BaZrSnO5 (C2/c)

BaZrSnO5 was built from BaZrGeO5 (C2/c) by replacing Ge by Sn.

How was it computed?
r2SCAN: meta-GGA DFT (VASP), gave the structure
HSE06: hybrid DFT (VASP), at the r2SCAN geometry
PBEsol: plane-wave DFT (VASP), relaxed for itself

Computing times, on virtual CPUs of a shared AMD EPYC server
Method | k-points | One run
r2SCAN (VASP) | 5×5×4 | 3.9 min on 16 CPUs
PBEsol (VASP) | 5×5×4 | 3 min on 8 CPUs
HSE06 (VASP) | 3×3×2 | 16 min on 16 CPUs
N12-SX (VASP) | 3×3×2 | 16 min on 16 CPUs
HSE06+BSE (VASP) | 4×4×3 | 26 min on 16 CPUs
One run is the wall time to compute the 16-atom cell from scratch, at fixed geometry with those k-points, plus any analysis of its bands, orbitals and charges, which differs between methods. The time of a method with +BSE in its name includes its semilocal bands and screening, but not the run whose gap it borrows.

Optical values are for the mean permittivity over polarisations, from direct transitions, broadened by 0.1 eV or more, and lack excitons, local fields and phonons. They have a k-mesh of their own (8×8×6), which can leave them a few per cent off. For HSE06 they come from the transitions of r2SCAN, all moved by the difference between the direct gaps, which can jump by a few tenths of an eV where that gap changes its k-point or its bands. The onset of absorption is not the band gap. In tests on known crystals, it was typically 23% too low in PBEsol and 8% too low in r2SCAN, but 9% too high with the hybrid HSE06. In tests on transparent crystals, the index at 589 nm was typically 11% too high in PBEsol and 6% too high in r2SCAN, and 3 or 4% off with the hybrid HSE06.

Where are the atoms?
The crystal is monoclinic (C2/c). Its primitive cell in extended XYZ format, in Å:
16
Lattice="3.6617 -4.9424 0.0228 3.6617 4.9424 0.0228 -3.1028 0 7.1631" pbc="T T T"
O 1.335 -4.336 5.395
O 2.886 4.336 1.814
O 4.081 -2.957 0.728
O 0.14 2.957 6.481
O 1.691 -2.957 2.9
O 2.53 2.957 4.309
O 3.813 -0.635 3.045
O 0.407 0.635 4.164
O 1.959 -0.635 0.582
O 2.262 0.635 6.626
Sn 1.335 1.847 5.395
Sn 2.886 -1.847 1.814
Zr -1.551 0 3.582
Zr 0 0 0
Ba 1.335 -1.721 5.395
Ba 2.886 1.721 1.814

What is known of its stability?
At 0 K, the machine-learned potential MACE-MPA-0 finds no imaginary vibration in a supercell of 64 atoms.

What does the calculation predict?
Property | r2SCAN | HSE06 | PBEsol
Band gap (eV) | 3.10 | 4.20 | 2.44
Formation energy (eV/atom) | −2.869 | n/a | −2.688
Volume per atom (Å³) | 16.25 | n/a | 16.02
Onset of strong absorption (10 per μm), in eV | 4.29 | 5.29 | 3.66
Reflectance at 589 nm (%) | 11.5 | 9.9 | 14.0
Refractive index at 589 nm | 2.03 | 1.92 | 2.20

In r2SCAN the gap is direct; the valence edge is mainly O p; the conduction edge is mainly Sn s and O p. Excitons were added by the Bethe-Salpeter equation (HSE06+BSE, in VASP), on r2SCAN bands moved rigidly to the gap of HSE06. The equation's k-mesh and limited bands can put its refractive index 5% off, or 10% near the absorption edge. HSE06's gap is often 1 to 3 eV too narrow in a wide-gap crystal, and about 1 eV in a thin film, which puts the excitons too low by as much, and an index up to 15% too high. In HSE06+BSE, the mean refractive index at 589 nm is 2.05.